GaSb3Se4Te2 (R3m)

GaSb3Se4Te2 was derived from ScSb3Se4Te2 (R3m; itself made from Sb2Se2Te by substitution) by replacing Sc by Ga.

How was it computed?
VASP relaxed the cell in PBE+D3(BJ), with PBE PAW potentials (Ga_d, Se, Sb, Te), a 450 eV cutoff, Gaussian smearing of 0.1 eV.

Computing times, on virtual CPUs of a shared server
Method | k-points | One run
PBE+D3(BJ) (VASP) | 9×9×9 | 3.3 min on 4 CPUs
One run is the wall time to compute the 10-atom cell from scratch, at fixed geometry with those k-points, plus any analysis of its bands, orbitals and charges, which differs between methods.

The density of states is a broadened average over interpolated bands, and can be 20% or more from the value at the Fermi level itself. The orbitals' densities at the program's own Fermi level add up to more than the PBE+D3(BJ) density of states. Two such values in three are over 10% too low, and some by half.

Where are the atoms?
The crystal is trigonal (R3m). Its primitive cell in fractional coordinates:
a, b, c = 4.024, 4.024, 19.01 Å; α, β, γ = 83.92°, 90°, 60°
Ga 0.303 0.3939 0.9091
Se 0.9982 0.0035 0.9947
Se 0.1091 0.7819 0.3272
Se 0.5023 0.9954 0.5069
Se 0.6153 0.7694 0.8459
Sb 0.2025 0.5949 0.6076
Sb 0.8036 0.3927 0.4109
Sb 0.6976 0.6048 0.0928
Te 0.3962 0.2077 0.1885
Te 0.9012 0.1976 0.7036

What does the calculation predict?
Formation energy (eV/atom): PBE+D3(BJ) gives −0.253
Volume per atom (Å³): PBE+D3(BJ) gives 26.46
Density of states at E_F (states/eV per atom): PBE+D3(BJ) gives 0.08

It has no band gap in PBE+D3(BJ).